Relaxed structures: CuBS2

Biaxial strain was applied to CuBS2 in the (100) plane. Positive strain is tensile. The atoms and the rest of the lattice relaxed, so that the only stress is the imposed one.

CuBS2 (I-42d), relaxed in WC (GPAW):
{"group": "I-42d", "cell": {"a": 4.959, "c": 9.017}, "sites": [["B", "4b", 0, 0, 0.5], ["Cu", "4a", 0, 0, 0], ["S", "8d", 0.1972, 0.75, 0.625]]}

CuBS2 (I-42d), relaxed in r2SCAN+D3(BJ)-ATM (our DFT code):
{"group": "I-42d", "cell": {"a": 4.971, "c": 9.012}, "sites": [["B", "4b", 0, 0, 0.5], ["Cu", "4a", 0, 0, 0], ["S", "8d", 0.1973, 0.75, 0.625]]}

CuBS2 (I-42d), relaxed in r2SCAN-L (VASP):
{"group": "I-42d", "cell": {"a": 5.008, "c": 9.025}, "sites": [["B", "4b", 0, 0, 0.5], ["Cu", "4a", 0, 0, 0], ["S", "8d", 0.1953, 0.75, 0.625]]}

CuBS2 (I-42d), +0.75% biaxial strain in the (100) plane, relaxed in r2SCAN (our DFT code):
{"group": "I2_12_12_1", "cell": {"a": 4.952, "b": 5.025, "c": 9.111}, "sites": [["B", "4c", 0, 0.25, 0.1253], ["Cu", "4c", 0, 0.25, 0.6238], ["S", "4a", 0.1979, 0, 0.25], ["S", "4b", 0.25, 0.4464, 0]]}

CuBS2 (I-42d), +0.75% biaxial strain in the (100) plane, relaxed in PBEsol (our DFT code):
{"group": "I2_12_12_1", "cell": {"a": 4.902, "b": 4.976, "c": 9.091}, "sites": [["B", "4c", 0, 0.25, 0.1254], ["Cu", "4c", 0, 0.25, 0.6237], ["S", "4a", 0.1997, 0, 0.25], ["S", "4b", 0.25, 0.448, 0]]}

CuBS2 (I-42d), +0.75% biaxial strain in the (100) plane, relaxed in WC (GPAW):
{"group": "I2_12_12_1", "cell": {"a": 4.921, "b": 4.996, "c": 9.084}, "sites": [["B", "4c", 0, 0.25, 0.1254], ["Cu", "4c", 0, 0.25, 0.6237], ["S", "4a", 0.1982, 0, 0.25], ["S", "4b", 0.25, 0.4464, 0]]}

CuBS2 (I-42d), +0.75% biaxial strain in the (100) plane, relaxed in r2SCAN-L (VASP):
{"group": "I2_12_12_1", "cell": {"a": 4.971, "b": 5.045, "c": 9.092}, "sites": [["B", "4c", 0, 0.25, 0.1253], ["Cu", "4c", 0, 0.25, 0.6238], ["S", "4a", 0.1962, 0, 0.25], ["S", "4b", 0.25, 0.4446, 0]]}

CuBS2 (I-42d), +1.5% biaxial strain in the (100) plane, relaxed in r2SCAN (our DFT code):
{"group": "I2_12_12_1", "cell": {"a": 4.916, "b": 5.062, "c": 9.179}, "sites": [["B", "4c", 0, 0.25, 0.1256], ["Cu", "4c", 0, 0.25, 0.6226], ["S", "4a", 0.1988, 0, 0.25], ["S", "4b", 0.25, 0.4457, 0]]}

CuBS2 (I-42d), +1.5% biaxial strain in the (100) plane, relaxed in PBEsol (our DFT code):
{"group": "I2_12_12_1", "cell": {"a": 4.865, "b": 5.014, "c": 9.158}, "sites": [["B", "4c", 0, 0.25, 0.1257], ["Cu", "4c", 0, 0.25, 0.6225], ["S", "4a", 0.2006, 0, 0.25], ["S", "4b", 0.25, 0.4473, 0]]}

CuBS2 (I-42d), +1.5% biaxial strain in the (100) plane, relaxed in WC (GPAW):
{"group": "I2_12_12_1", "cell": {"a": 4.883, "b": 5.034, "c": 9.152}, "sites": [["B", "4c", 0, 0.25, 0.1257], ["Cu", "4c", 0, 0.25, 0.6224], ["S", "4a", 0.1991, 0, 0.25], ["S", "4b", 0.25, 0.4458, 0]]}

CuBS2 (I-42d), +1.5% biaxial strain in the (100) plane, relaxed in r2SCAN-L (VASP):
{"group": "I2_12_12_1", "cell": {"a": 4.934, "b": 5.083, "c": 9.16}, "sites": [["B", "4c", 0, 0.25, 0.1256], ["Cu", "4c", 0, 0.25, 0.6224], ["S", "4a", 0.1971, 0, 0.25], ["S", "4b", 0.25, 0.4439, 0]]}

CuBS2 (I-42d), +2.25% biaxial strain in the (100) plane, relaxed in r2SCAN (our DFT code):
{"group": "I2_12_12_1", "cell": {"a": 4.881, "b": 5.1, "c": 9.246}, "sites": [["B", "4c", 0, 0.25, 0.1258], ["Cu", "4c", 0, 0.25, 0.6215], ["S", "4a", 0.1996, 0, 0.25], ["S", "4b", 0.25, 0.4451, 0]]}

CuBS2 (I-42d), +2.25% biaxial strain in the (100) plane, relaxed in PBEsol (our DFT code):
{"group": "I2_12_12_1", "cell": {"a": 4.828, "b": 5.051, "c": 9.226}, "sites": [["B", "4c", 0, 0.25, 0.126], ["Cu", "4c", 0, 0.25, 0.6215], ["S", "4a", 0.2015, 0, 0.25], ["S", "4b", 0.25, 0.4467, 0]]}

CuBS2 (I-42d), +2.25% biaxial strain in the (100) plane, relaxed in WC (GPAW):
{"group": "I2_12_12_1", "cell": {"a": 4.846, "b": 5.071, "c": 9.219}, "sites": [["B", "4c", 0, 0.25, 0.126], ["Cu", "4c", 0, 0.25, 0.6213], ["S", "4a", 0.2, 0, 0.25], ["S", "4b", 0.25, 0.4451, 0]]}

CuBS2 (I-42d), +2.25% biaxial strain in the (100) plane, relaxed in r2SCAN+D3(BJ)-ATM (our DFT code):
{"group": "I2_12_12_1", "cell": {"a": 4.863, "b": 5.083, "c": 9.215}, "sites": [["B", "4c", 0, 0.25, 0.1259], ["Cu", "4c", 0, 0.25, 0.6214], ["S", "4a", 0.1999, 0, 0.25], ["S", "4b", 0.25, 0.4453, 0]]}

CuBS2 (I-42d), +2.25% biaxial strain in the (100) plane, relaxed in r2SCAN-L (VASP):
{"group": "I2_12_12_1", "cell": {"a": 4.897, "b": 5.12, "c": 9.227}, "sites": [["B", "4c", 0, 0.25, 0.1258], ["Cu", "4c", 0, 0.25, 0.6215], ["S", "4a", 0.1979, 0, 0.25], ["S", "4b", 0.25, 0.4433, 0]]}

CuBS2 (I-42d), +2.25% biaxial strain in the (100) plane, other dimensions held, relaxed in r2SCAN (our DFT code):
{"group": "I2_12_12_1", "cell": {"a": 4.987, "b": 5.1, "c": 9.246}, "sites": [["B", "4c", 0, 0.25, 0.1254], ["Cu", "4c", 0, 0.25, 0.6233], ["S", "4a", 0.1974, 0, 0.25], ["S", "4b", 0.25, 0.4452, 0]]}

CuBS2 (I-42d), +2.25% biaxial strain in the (100) plane, other dimensions held, relaxed in PBEsol (our DFT code):
{"group": "I2_12_12_1", "cell": {"a": 4.939, "b": 5.051, "c": 9.226}, "sites": [["B", "4c", 0, 0.25, 0.1255], ["Cu", "4c", 0, 0.25, 0.6232], ["S", "4a", 0.1994, 0, 0.25], ["S", "4b", 0.25, 0.4471, 0]]}

CuBS2 (I-42d), +2.25% biaxial strain in the (100) plane, other dimensions held, relaxed in WC (GPAW):
{"group": "I2_12_12_1", "cell": {"a": 4.959, "b": 5.071, "c": 9.219}, "sites": [["B", "4c", 0, 0.25, 0.1254], ["Cu", "4c", 0, 0.25, 0.6232], ["S", "4a", 0.1979, 0, 0.25], ["S", "4b", 0.25, 0.4455, 0]]}

CuBS2 (I-42d), +2.25% biaxial strain in the (100) plane, other dimensions held, relaxed in r2SCAN-L (VASP):
{"group": "I2_12_12_1", "cell": {"a": 5.008, "b": 5.12, "c": 9.227}, "sites": [["B", "4c", 0, 0.25, 0.1254], ["Cu", "4c", 0, 0.25, 0.623], ["S", "4a", 0.1957, 0, 0.25], ["S", "4b", 0.25, 0.4433, 0]]}
